Relaxed structures: Cs2UO2Cl4

Biaxial strain was applied to Cs2UO2Cl4 in the (010) plane. Positive strain is tensile. The atoms and the rest of the lattice relaxed, so that the only stress is the imposed one.

Cs2UO2Cl4 (C2/m), relaxed in r2SCAN+SOC:
{"group": "C2/m", "cell": {"a": 12.018, "b": 7.689, "c": 5.885, "beta": 101.23}, "sites": [["Cl", "8j", 0.0992, 0.2514, 0.7975], ["Cs", "4i", 0.1677, 0.5, 0.3258], ["O", "4i", 0.1188, 0, 0.2357], ["U", "2a", 0, 0, 0]]}

Cs2UO2Cl4 (C2/m), +1.5% biaxial strain in the (010) plane, relaxed in r2SCAN:
{"group": "C2/m", "cell": {"a": 12.187, "b": 7.627, "c": 5.967, "beta": 101.1}, "sites": [["Cl", "8j", 0.099, 0.2528, 0.7983], ["Cs", "4i", 0.1678, 0.5, 0.3245], ["O", "4i", 0.1164, 0, 0.2322], ["U", "2a", 0, 0, 0]]}

Cs2UO2Cl4 (C2/m), +1.5% biaxial strain in the (010) plane, relaxed in PBEsol:
{"group": "C2/m", "cell": {"a": 12.052, "b": 7.516, "c": 5.901, "beta": 100.97}, "sites": [["Cl", "8j", 0.0987, 0.2543, 0.7982], ["Cs", "4i", 0.168, 0.5, 0.3216], ["O", "4i", 0.1184, 0, 0.2354], ["U", "2a", 0, 0, 0]]}

Cs2UO2Cl4 (C2/m), +1.5% biaxial strain in the (010) plane, relaxed in r2SCAN+SOC:
{"group": "C2/m", "cell": {"a": 12.195, "b": 7.598, "c": 5.972, "beta": 101.15}, "sites": [["Cl", "8j", 0.0985, 0.2528, 0.7989], ["Cs", "4i", 0.1686, 0.5, 0.3256], ["O", "4i", 0.1168, 0, 0.2326], ["U", "2a", 0, 0, 0]]}

Cs2UO2Cl4 (C2/m), +3% biaxial strain in the (010) plane, relaxed in r2SCAN:
{"group": "C2/m", "cell": {"a": 12.367, "b": 7.55, "c": 6.055, "beta": 101.1}, "sites": [["Cl", "8j", 0.0983, 0.2538, 0.7998], ["Cs", "4i", 0.1681, 0.5, 0.3231], ["O", "4i", 0.1146, 0, 0.2291], ["U", "2a", 0, 0, 0]]}

Cs2UO2Cl4 (C2/m), +3% biaxial strain in the (010) plane, relaxed in PBEsol:
{"group": "C2/m", "cell": {"a": 12.231, "b": 7.44, "c": 5.988, "beta": 100.97}, "sites": [["Cl", "8j", 0.098, 0.2553, 0.7998], ["Cs", "4i", 0.1682, 0.5, 0.3195], ["O", "4i", 0.1166, 0, 0.2323], ["U", "2a", 0, 0, 0]]}

Cs2UO2Cl4 (C2/m), +3% biaxial strain in the (010) plane, relaxed in r2SCAN+SOC:
{"group": "C2/m", "cell": {"a": 12.376, "b": 7.521, "c": 6.061, "beta": 101.15}, "sites": [["Cl", "8j", 0.0978, 0.2538, 0.8004], ["Cs", "4i", 0.1689, 0.5, 0.3243], ["O", "4i", 0.115, 0, 0.2295], ["U", "2a", 0, 0, 0]]}

Cs2UO2Cl4 (C2/m), +4.5% biaxial strain in the (010) plane, relaxed in r2SCAN (doubtful: two programs disagree under PBEsol):
{"group": "C2/m", "cell": {"a": 12.547, "b": 7.487, "c": 6.143, "beta": 101.1}, "sites": [["Cl", "8j", 0.0975, 0.2545, 0.8013], ["Cs", "4i", 0.1678, 0.5, 0.3205], ["O", "4i", 0.113, 0, 0.2259], ["U", "2a", 0, 0, 0]]}

Cs2UO2Cl4 (C2/m), +4.5% biaxial strain in the (010) plane, relaxed in PBEsol (doubtful: two programs disagree under PBEsol):
{"group": "C2/m", "cell": {"a": 12.409, "b": 7.38, "c": 6.075, "beta": 100.97}, "sites": [["Cl", "8j", 0.0971, 0.256, 0.8013], ["Cs", "4i", 0.1677, 0.5, 0.3158], ["O", "4i", 0.1149, 0, 0.229], ["U", "2a", 0, 0, 0]]}

Cs2UO2Cl4 (C2/m), +4.5% biaxial strain in the (010) plane, relaxed in r2SCAN+SOC:
{"group": "C2/m", "cell": {"a": 12.556, "b": 7.459, "c": 6.149, "beta": 101.15}, "sites": [["Cl", "8j", 0.097, 0.2545, 0.8019], ["Cs", "4i", 0.1686, 0.5, 0.3216], ["O", "4i", 0.1134, 0, 0.2264], ["U", "2a", 0, 0, 0]]}

Cs2UO2Cl4 (C2/m), +4.5% biaxial strain in the (010) plane, other dimensions held, relaxed in r2SCAN:
{"group": "C2/m", "cell": {"a": 12.547, "b": 7.713, "c": 6.143, "beta": 101.1}, "sites": [["Cl", "8j", 0.0967, 0.2505, 0.8028], ["Cs", "4i", 0.167, 0.5, 0.3179], ["O", "4i", 0.113, 0, 0.2254], ["U", "2a", 0, 0, 0]]}

Cs2UO2Cl4 (C2/m), +4.5% biaxial strain in the (010) plane, other dimensions held, relaxed in PBEsol:
{"group": "C2/m", "cell": {"a": 12.409, "b": 7.607, "c": 6.075, "beta": 100.97}, "sites": [["Cl", "8j", 0.0963, 0.2518, 0.8029], ["Cs", "4i", 0.167, 0.5, 0.3121], ["O", "4i", 0.1149, 0, 0.2284], ["U", "2a", 0, 0, 0]]}

Cs2UO2Cl4 (C2/m), +4.5% biaxial strain in the (010) plane, other dimensions held, relaxed in r2SCAN+SOC:
{"group": "C2/m", "cell": {"a": 12.556, "b": 7.692, "c": 6.149, "beta": 101.15}, "sites": [["Cl", "8j", 0.0962, 0.2503, 0.8034], ["Cs", "4i", 0.1678, 0.5, 0.3189], ["O", "4i", 0.1134, 0, 0.2258], ["U", "2a", 0, 0, 0]]}
